Relaxed structures: BaSrBi

Films of BaSrBi with (100) faces were cut to different thicknesses. Each has the bulk's composition, and bare surfaces. Indices refer to the conventional cell of the ordered crystal (Imm2). On the tetragonal axes of the simpler crystal in which Sr and Ba aren't told apart, (100) is of the type {100}. The in-plane lattice was held at the bulk's, and all atoms relaxed.

BaSrBi (Imm2), relaxed in PBEsol (VASP):
{"group": "Imm2", "cell": {"a": 5.131, "b": 5.18, "c": 18.39}, "sites": [["Ba", "2a", 0, 0, 0.0002], ["Ba", "2b", 0, 0.5, 0.6793], ["Bi", "2b", 0, 0.5, 0.1347], ["Bi", "2b", 0, 0.5, 0.8662], ["Sr", "2a", 0, 0, 0.4972], ["Sr", "2b", 0, 0.5, 0.3223]]}

The (100) surface of BaSrBi (Imm2), 5.1 Å film, relaxed in PBEsol (VASP):
12
Lattice="5.1803 0 0 0 18.3904 0 0 0 15.5657" pbc="T T F"
Sr 0 0.175 5.701
Ba 2.59 14.794 6.103
Sr 2.59 3.569 6.722
Ba 0 9.109 6.669
Bi 2.59 11.508 7.23
Bi 2.59 6.822 7.621
Bi 0 16.017 7.945
Bi 0 2.313 8.336
Sr 0 12.764 8.844
Ba 2.59 18.304 8.896
Ba 0 5.598 9.462
Sr 2.59 9.37 9.864

The (100) surface of BaSrBi (Imm2), 7.7 Å film, relaxed in PBEsol (VASP):
18
Lattice="5.1803 0 0 0 18.3904 0 0 0 18.1314" pbc="T T F"
Ba 0 9.182 5.725
Sr 0 0.155 6.157
Bi 2.59 6.849 6.645
Bi 2.59 11.51 6.715
Ba 2.59 14.856 6.728
Sr 2.59 3.547 6.884
Bi 0 2.443 9.066
Ba 0 6.09 9.066
Sr 2.59 9.165 9.066
Sr 0 12.217 9.066
Bi 0 15.891 9.066
Ba 2.59 18.314 9.066
Sr 2.59 3.547 11.247
Bi 2.59 11.51 11.416
Ba 2.59 14.856 11.404
Bi 2.59 6.849 11.487
Sr 0 0.155 11.974
Ba 0 9.182 12.407

The (100) surface of BaSrBi (Imm2), 10.3 Å film, relaxed in PBEsol (VASP):
24
Lattice="5.1803 0 0 0 18.3904 0 0 0 20.6972" pbc="T T F"
Sr 0 0.187 5.77
Ba 0 9.184 6.288
Ba 2.59 14.821 6.5
Sr 2.59 3.609 6.793
Bi 2.59 6.838 7.079
Bi 2.59 11.556 7.096
Bi 0 15.883 8.596
Ba 2.59 18.355 8.59
Bi 0 2.436 8.658
Sr 0 12.33 9.199
Ba 0 5.955 9.341
Sr 2.59 9.186 9.388
Sr 0 18.382 11.309
Ba 2.59 15.151 11.356
Sr 2.59 3.135 11.498
Bi 2.59 11.631 12.039
Bi 2.59 6.688 12.102
Ba 0 9.16 12.107
Bi 0 2.361 13.602
Bi 0 16.034 13.619
Sr 0 12.804 13.904
Ba 0 5.626 14.197
Ba 2.59 18.379 14.409
Sr 2.59 9.382 14.927
